Relaxed structures: Ni3Zn3Ge2

Shear strain was applied to Ni3Zn3Ge2 between [001] and [010]. The strain is the decrease of the right angle between them, in hundredths of a radian. Indices refer to the conventional cell of the ordered crystal (Pmm2). Only the atoms relaxed in the strained cells.

Ni3Zn3Ge2 (Pmm2), relaxed in LDA+SOC (our DFT code):
{"group": "Pmm2", "cell": {"a": 4.204, "b": 5.25, "c": 4.401}, "sites": [["Ge", "1a", 0, 0, 0.6222], ["Ge", "1d", 0.5, 0.5, 0.3269], ["Ni", "1c", 0.5, 0, 0.351], ["Ni", "2g", 0, 0.2554, 0.1581], ["Zn", "1b", 0, 0.5, 0.6756], ["Zn", "2h", 0.5, 0.2349, 0.8541]]}

Ni3Zn3Ge2 (Pmm2), relaxed in r2SCAN+rVV10 (our DFT code):
{"group": "Pmm2", "cell": {"a": 4.253, "b": 5.298, "c": 4.446}, "sites": [["Ge", "1a", 0, 0, 0.6255], ["Ge", "1d", 0.5, 0.5, 0.3262], ["Ni", "1c", 0.5, 0, 0.3525], ["Ni", "2g", 0, 0.2549, 0.1578], ["Zn", "1b", 0, 0.5, 0.673], ["Zn", "2h", 0.5, 0.2356, 0.8536]]}

Ni3Zn3Ge2 (Pmm2), relaxed in vdW-DF-C09 (SIESTA):
{"group": "Pmm2", "cell": {"a": 4.273, "b": 5.328, "c": 4.489}, "sites": [["Ge", "1a", 0, 0, 0.625], ["Ge", "1d", 0.5, 0.5, 0.3286], ["Ni", "1c", 0.5, 0, 0.3461], ["Ni", "2g", 0, 0.2543, 0.1579], ["Zn", "1b", 0, 0.5, 0.6815], ["Zn", "2h", 0.5, 0.2373, 0.8514]]}

Ni3Zn3Ge2 (Pmm2), +1.12% shear strain between [001] and [010], relaxed in r2SCAN (our DFT code):
{"group": "Pm", "cell": {"a": 4.465, "b": 4.267, "c": 5.329, "beta": 90.64}, "sites": [["Ge", "1a", 0.6234, 0, 0.0005], ["Ge", "1b", 0.3261, 0.5, 0.501], ["Ni", "1a", 0.1572, 0, 0.2549], ["Ni", "1a", 0.1583, 0, 0.7442], ["Ni", "1b", 0.3529, 0.5, 0.0001], ["Zn", "1a", 0.6734, 0, 0.4997], ["Zn", "1b", 0.8541, 0.5, 0.2348], ["Zn", "1b", 0.8545, 0.5, 0.7648]]}

Ni3Zn3Ge2 (Pmm2), +1.12% shear strain between [001] and [010], relaxed in PBEsol (VASP):
{"group": "Pm", "cell": {"a": 4.462, "b": 4.257, "c": 5.309, "beta": 90.64}, "sites": [["Ge", "1a", 0.6222, 0, 0.0004], ["Ge", "1b", 0.3269, 0.5, 0.5011], ["Ni", "1a", 0.1583, 0, 0.2546], ["Ni", "1a", 0.1591, 0, 0.7445], ["Ni", "1b", 0.3508, 0.5, 0.0003], ["Zn", "1a", 0.6752, 0, 0.4996], ["Zn", "1b", 0.8536, 0.5, 0.2351], ["Zn", "1b", 0.854, 0.5, 0.7645]]}

Ni3Zn3Ge2 (Pmm2), +1.12% shear strain between [001] and [010], relaxed in LDA+SOC (our DFT code):
{"group": "Pm", "cell": {"a": 4.401, "b": 4.205, "c": 5.25, "beta": 90.64}, "sites": [["Ge", "1a", 0.6222, 0, 0.0003], ["Ge", "1b", 0.327, 0.5, 0.5012], ["Ni", "1a", 0.158, 0, 0.7445], ["Ni", "1a", 0.158, 0, 0.2552], ["Ni", "1b", 0.351, 0.5, 0.0002], ["Zn", "1a", 0.6755, 0, 0.4994], ["Zn", "1b", 0.8541, 0.5, 0.7646], ["Zn", "1b", 0.8541, 0.5, 0.2345]]}

Ni3Zn3Ge2 (Pmm2), +1.12% shear strain between [001] and [010], relaxed in r2SCAN+rVV10 (our DFT code):
{"group": "Pm", "cell": {"a": 4.446, "b": 4.252, "c": 5.299, "beta": 90.64}, "sites": [["Ge", "1a", 0.6255, 0, 0.0004], ["Ge", "1b", 0.3262, 0.5, 0.5011], ["Ni", "1a", 0.1573, 0, 0.2544], ["Ni", "1a", 0.1583, 0, 0.7446], ["Ni", "1b", 0.3525, 0.5, 0.0001], ["Zn", "1a", 0.6729, 0, 0.4996], ["Zn", "1b", 0.8534, 0.5, 0.2355], ["Zn", "1b", 0.8539, 0.5, 0.7643]]}

Ni3Zn3Ge2 (Pmm2), +1.12% shear strain between [001] and [010], relaxed in vdW-DF-C09 (SIESTA):
{"group": "Pm", "cell": {"a": 4.489, "b": 4.273, "c": 5.328, "beta": 90.64}, "sites": [["Ge", "1a", 0.625, 0, 0.9996], ["Ge", "1b", 0.3287, 0.5, 0.5007], ["Ni", "1a", 0.1578, 0, 0.7453], ["Ni", "1a", 0.158, 0, 0.2543], ["Ni", "1b", 0.346, 0.5, 0.0007], ["Zn", "1a", 0.6815, 0, 0.4992], ["Zn", "1b", 0.851, 0.5, 0.2375], ["Zn", "1b", 0.852, 0.5, 0.7627]]}

Ni3Zn3Ge2 (Pmm2), +2.25% shear strain between [001] and [010], relaxed in r2SCAN (our DFT code):
{"group": "Pm", "cell": {"a": 4.465, "b": 4.267, "c": 5.33, "beta": 91.29}, "sites": [["Ge", "1a", 0.6234, 0, 0.001], ["Ge", "1b", 0.3262, 0.5, 0.5021], ["Ni", "1a", 0.1564, 0, 0.2544], ["Ni", "1a", 0.1589, 0, 0.7437], ["Ni", "1b", 0.3529, 0.5, 0.0002], ["Zn", "1a", 0.6733, 0, 0.4994], ["Zn", "1b", 0.854, 0.5, 0.2346], ["Zn", "1b", 0.8548, 0.5, 0.7646]]}

Ni3Zn3Ge2 (Pmm2), +2.25% shear strain between [001] and [010], relaxed in PBEsol (VASP):
{"group": "Pm", "cell": {"a": 4.462, "b": 4.257, "c": 5.309, "beta": 91.29}, "sites": [["Ge", "1a", 0.6222, 0, 0.0008], ["Ge", "1b", 0.3269, 0.5, 0.5022], ["Ni", "1a", 0.1578, 0, 0.2541], ["Ni", "1a", 0.1595, 0, 0.744], ["Ni", "1b", 0.3508, 0.5, 0.0006], ["Zn", "1a", 0.675, 0, 0.4992], ["Zn", "1b", 0.8535, 0.5, 0.2349], ["Zn", "1b", 0.8542, 0.5, 0.7642]]}

Ni3Zn3Ge2 (Pmm2), +2.25% shear strain between [001] and [010], relaxed in LDA+SOC (our DFT code):
{"group": "Pm", "cell": {"a": 4.401, "b": 4.205, "c": 5.25, "beta": 91.29}, "sites": [["Ge", "1a", 0.6222, 0, 0.0007], ["Ge", "1b", 0.3271, 0.5, 0.5025], ["Ni", "1a", 0.1579, 0, 0.255], ["Ni", "1a", 0.158, 0, 0.7443], ["Ni", "1b", 0.351, 0.5, 0.0004], ["Zn", "1a", 0.6754, 0, 0.4989], ["Zn", "1b", 0.8542, 0.5, 0.7642], ["Zn", "1b", 0.8542, 0.5, 0.2341]]}

Ni3Zn3Ge2 (Pmm2), +2.25% shear strain between [001] and [010], relaxed in r2SCAN+rVV10 (our DFT code):
{"group": "Pm", "cell": {"a": 4.446, "b": 4.252, "c": 5.299, "beta": 91.29}, "sites": [["Ge", "1a", 0.6254, 0, 0.0008], ["Ge", "1b", 0.3263, 0.5, 0.5021], ["Ni", "1a", 0.1566, 0, 0.2539], ["Ni", "1a", 0.1589, 0, 0.7441], ["Ni", "1b", 0.3525, 0.5, 0.0002], ["Zn", "1a", 0.6728, 0, 0.4993], ["Zn", "1b", 0.8533, 0.5, 0.2354], ["Zn", "1b", 0.8542, 0.5, 0.7642]]}

Ni3Zn3Ge2 (Pmm2), +2.25% shear strain between [001] and [010], relaxed in vdW-DF-C09 (SIESTA):
{"group": "Pm", "cell": {"a": 4.489, "b": 4.273, "c": 5.328, "beta": 91.29}, "sites": [["Ge", "1a", 0.6251, 0, 0.0004], ["Ge", "1b", 0.3292, 0.5, 0.5015], ["Ni", "1a", 0.1554, 0, 0.2523], ["Ni", "1a", 0.1604, 0, 0.7426], ["Ni", "1b", 0.3456, 0.5, 0.0012], ["Zn", "1a", 0.6812, 0, 0.4997], ["Zn", "1b", 0.85, 0.5, 0.2386], ["Zn", "1b", 0.8531, 0.5, 0.7637]]}

Ni3Zn3Ge2 (Pmm2), +3.38% shear strain between [001] and [010], relaxed in r2SCAN (our DFT code):
{"group": "Pm", "cell": {"a": 4.465, "b": 4.267, "c": 5.33, "beta": 91.94}, "sites": [["Ge", "1a", 0.6233, 0, 0.0017], ["Ge", "1b", 0.3264, 0.5, 0.5032], ["Ni", "1a", 0.1556, 0, 0.2538], ["Ni", "1a", 0.1596, 0, 0.7431], ["Ni", "1b", 0.3529, 0.5, 0.0003], ["Zn", "1a", 0.6731, 0, 0.4992], ["Zn", "1b", 0.854, 0.5, 0.2344], ["Zn", "1b", 0.8552, 0.5, 0.7644]]}

Ni3Zn3Ge2 (Pmm2), +3.38% shear strain between [001] and [010], relaxed in PBEsol (VASP):
{"group": "Pm", "cell": {"a": 4.463, "b": 4.257, "c": 5.31, "beta": 91.94}, "sites": [["Ge", "1a", 0.6222, 0, 0.0012], ["Ge", "1b", 0.3271, 0.5, 0.5034], ["Ni", "1a", 0.1572, 0, 0.2536], ["Ni", "1a", 0.1599, 0, 0.7435], ["Ni", "1b", 0.3508, 0.5, 0.0009], ["Zn", "1a", 0.6748, 0, 0.4988], ["Zn", "1b", 0.8535, 0.5, 0.2347], ["Zn", "1b", 0.8546, 0.5, 0.764]]}

Ni3Zn3Ge2 (Pmm2), +3.38% shear strain between [001] and [010], relaxed in LDA+SOC (our DFT code):
{"group": "Pm", "cell": {"a": 4.402, "b": 4.205, "c": 5.25, "beta": 91.94}, "sites": [["Ge", "1a", 0.6222, 0, 0.0011], ["Ge", "1b", 0.3272, 0.5, 0.5037], ["Ni", "1a", 0.1575, 0, 0.2546], ["Ni", "1a", 0.1581, 0, 0.7441], ["Ni", "1b", 0.351, 0.5, 0.0007], ["Zn", "1a", 0.6752, 0, 0.4984], ["Zn", "1b", 0.8544, 0.5, 0.2337], ["Zn", "1b", 0.8544, 0.5, 0.7637]]}

Ni3Zn3Ge2 (Pmm2), +3.38% shear strain between [001] and [010], relaxed in r2SCAN+rVV10 (our DFT code):
{"group": "Pm", "cell": {"a": 4.447, "b": 4.252, "c": 5.3, "beta": 91.94}, "sites": [["Ge", "1a", 0.6254, 0, 0.0013], ["Ge", "1b", 0.3265, 0.5, 0.5032], ["Ni", "1a", 0.1558, 0, 0.2532], ["Ni", "1a", 0.1595, 0, 0.7435], ["Ni", "1b", 0.3524, 0.5, 0.0004], ["Zn", "1a", 0.6726, 0, 0.499], ["Zn", "1b", 0.8532, 0.5, 0.2354], ["Zn", "1b", 0.8545, 0.5, 0.7641]]}

Ni3Zn3Ge2 (Pmm2), +3.38% shear strain between [001] and [010], relaxed in vdW-DF-C09 (SIESTA):
{"group": "Pm", "cell": {"a": 4.489, "b": 4.273, "c": 5.329, "beta": 91.94}, "sites": [["Ge", "1a", 0.6254, 0, 0.9999], ["Ge", "1b", 0.3295, 0.5, 0.5024], ["Ni", "1a", 0.1547, 0, 0.2513], ["Ni", "1a", 0.1601, 0, 0.7421], ["Ni", "1b", 0.3462, 0.5, 0.002], ["Zn", "1a", 0.6807, 0, 0.4988], ["Zn", "1b", 0.8498, 0.5, 0.2393], ["Zn", "1b", 0.8537, 0.5, 0.7642]]}
